Computed properties of Nb4Co3RuAl2 (C2)

Nb4Co3RuAl2 was built from Ti2Co2Al (Immm) by replacing Ti by Nb, then replacing 25% of the Co by Ru in an ordered pattern.

Structure relaxed by r2SCAN in our DFT code. Relaxed separately: the hybrid HSE06 (our DFT code) and PBEsol (our DFT code).

Computing times, on virtual CPUs of a shared AMD EPYC server
Method | k-points | One run
r2SCAN (our DFT code) | 7×7×7 | 2.7 min on 1 CPU
r2SCAN (VASP) | 7×7×7 | not given
PBEsol (our DFT code) | 7×7×7 | 98 s on 1 CPU
HLE17 (VASP) | 7×7×7 | not given
r2SCAN (our DFT code, second run) | 7×7×7 | 1.7 min on 1 CPU
HSE06 (our DFT code) | 7×7×7 | 1.7 min on 8 CPUs
One run is the wall time to compute the 10-atom cell from scratch, at fixed geometry with those k-points, plus any analysis of its bands, orbitals and charges, which differs between methods.

The properties listed below are for a state with no moment on Co. HSE06 tends to make a metal's bands too wide and its moments too large, so a GGA is often nearer to measurement. The density of states is a broadened average over interpolated bands, and can be 20% or more from the value at the Fermi level itself.

Property | Method and value
Formation energy (eV/atom) | r2SCAN gives −0.199, HSE06 gives −0.101, PBEsol gives −0.242
Volume per atom (Å³) | r2SCAN gives 14.79, HSE06 gives 14.59, PBEsol gives 14.56
Density of states within 0.4 eV of E_F (states/eV per atom) | r2SCAN gives 0.86, HSE06 gives 0.55, PBEsol gives 0.95

It has no band gap in r2SCAN, and the states at the Fermi level are mainly Nb d and Co d. It has none in HSE06 either.

At 0 K, PBEsol finds it unstable, with imaginary vibration at the zone centre (down to 26i cm⁻¹).

The crystal is monoclinic (C2). Its primitive cell in extended XYZ format, in Å:
10
Lattice="2.0004 -2.5535 -3.6386 -2.0004 -2.5535 3.6386 -5.9686 -2.5535 -3.6212" pbc="T T T"
Al -5.953 -5.149 -0.121
Al -0.016 -2.596 -3.5
Nb -3.81 -5.165 -5.133
Nb -2.112 -2.551 -1.449
Nb -3.856 -5.105 -2.172
Nb -2.158 -2.612 1.511
Ru 0 -3.595 0
Co -3.985 -3.792 0.009
Co 0 -1.259 0
Co -1.984 -3.926 -3.63